Relaxed structures: Ta3Pb

The amount of Nb in Ta3Pb was varied, by putting it in place of one Ta atom in cells of 32, 16 and 8 atoms. In each cell the atoms and the lattice relaxed.

Nb substituting for Ta in Ta3Pb (Pm-3n), 4.17% Nb, relaxed in PBEsol:
{"group": "I-4m2", "cell": {"a": 10.626, "c": 10.603}, "sites": [["Nb", "2d", 0, 0.5, 0.75], ["Pb", "8i", 0, 0.2503, 0.3747], ["Pb", "8i", 0, 0.2503, 0.8743], ["Ta", "2a", 0, 0, 0], ["Ta", "2b", 0, 0, 0.5], ["Ta", "2c", 0, 0.5, 0.25], ["Ta", "4e", 0, 0, 0.25], ["Ta", "4f", 0, 0.5, 0.5015], ["Ta", "16j", 0.1251, 0.25, 0.1249], ["Ta", "16j", 0.1254, 0.2492, 0.6243]]}

Nb substituting for Ta in Ta3Pb (Pm-3n), 8.33% Nb, relaxed in PBEsol:
{"group": "I-42m", "cell": {"a": 7.516, "c": 10.595}, "sites": [["Nb", "2a", 0, 0, 0], ["Pb", "8i", 0.2496, 0.2496, 0.8759], ["Ta", "2b", 0, 0, 0.5], ["Ta", "4e", 0, 0, 0.2487], ["Ta", "16j", 0.1239, 0.3746, 0.6257]]}

Nb substituting for Ta in Ta3Pb (Pm-3n), 16.7% Nb, relaxed in PBEsol:
{"group": "P-4m2", "cell": {"a": 5.321, "c": 5.285}, "sites": [["Nb", "1a", 0, 0, 0], ["Pb", "2g", 0, 0.5, 0.2466], ["Ta", "1d", 0, 0, 0.5], ["Ta", "4k", 0.2519, 0.5, 0.7475]]}
